Cr2GaN (R3m)

This crystal was derived from Cr2GaN (P63/mmc) by relaxing it anew from a structure of space group R3m.

Method
We optimised the atoms and lattice with plane-wave r2SCAN in VASP, keeping the symmetry. We then ran the hybrid HSE06 (VASP) on the result. For comparison we relaxed it with PBEsol (VASP).

Computing times, on virtual CPUs of a shared Intel Xeon server
Method | k-points | One run
r2SCAN (VASP) | 15×15×15 | not given
PBEsol (VASP) | 15×15×15 | not given
OFR2 (VASP) | 15×15×15 | not given
HSE06 (VASP) | 8×8×8 | not given
PBEsol+DMFT (w2dynamics) | 18×18×18 | 9.7 min on 8 CPUs
One run is the wall time to compute the 4-atom cell from scratch, at fixed geometry with those k-points, plus any analysis of its bands, orbitals and charges, which differs between methods. DMFT's k-points and times are for primitive cells, which can have fewer atoms, and one run covers its bands and all the iterations of its loop.

r2SCAN tends to overstate a metal's moments. The density of states is a broadened average over interpolated bands, and can be 20% or more from the value at the Fermi level itself. Bulk Cr2GaN (R3m) was computed with parallel spins. At its relaxed geometry under PBEsol, one antiparallel start ends within 15 meV per magnetic atom, so the true order is left open. That test may not hold for r2SCAN, which finds much larger moments.

Structure
The crystal is trigonal (R3m). Its primitive cell in extended XYZ format, in Å:
4
Lattice="1.4497 2.511 0 -1.4497 2.511 0 0 -1.674 6.418" pbc="T T T"
N 0 1.674 1.024
Cr 0 3.348 6.333
Cr 0 3.348 2.174
Ga 0 1.674 4.241

Properties
Property | Method and value
Formation energy (eV/atom) | r2SCAN gives −0.349, PBEsol gives −0.406
Spin moment per atom (μB) | r2SCAN gives 1.19, HSE06 gives 1.31, PBEsol gives 0.15
Volume per atom (Å³) | r2SCAN gives 11.68, PBEsol gives 10.73
Density of states at E_F (states/eV per atom) | r2SCAN gives 0.39, PBEsol gives 0.95

It has no band gap in r2SCAN, and the states at the Fermi level are mainly Cr d. RPA@PBEsol in the program VASP has no result, as its orbitals don't keep the cell's spin state. Dynamical mean-field theory (PBEsol+DMFT in w2dynamics; U = 5.7 eV and J = 0.7 eV on Cr d; a static U of 6 eV on N p) describes the paramagnet at 600 K. Such results depend on U and J, and some true Mott insulators stay metals. The paramagnet is a bad metal, in which d electrons of Cr scatter too strongly to form quasiparticles, so it has no mass enhancement. It has unscreened d moments of up to 2.1 μB.

Experiment
A sample of this composition has been made, with a cell that fits P63/mmc (Kubitza et al., 2024).

Stability
At 0 K, the machine-learned potential MACE-MPA-0 finds no imaginary vibration in a supercell of 16 atoms. In r2SCAN another structure, of space group P63/mmc, lies 40 meV/atom lower.